Relaxed structures: Ba3TiO5

In Ba3TiO5, every Ti atom was replaced by V, Ge or Hf. Each began in the structure of Ba3TiO5, and the atoms and the lattice relaxed within its symmetry.

Ba3VO5 (I4/mcm), spin-polarized, relaxed in LDA (doubtful):
{"group": "I4/mcm", "cell": {"a": 7.096, "c": 11.611}, "sites": [["Ba", "4a", 0, 0, 0.25], ["Ba", "8h", 0.1769, 0.3231, 0], ["O", "4c", 0, 0, 0], ["O", "16l", 0.1383, 0.3617, 0.343], ["V", "4b", 0, 0.5, 0.25]]}
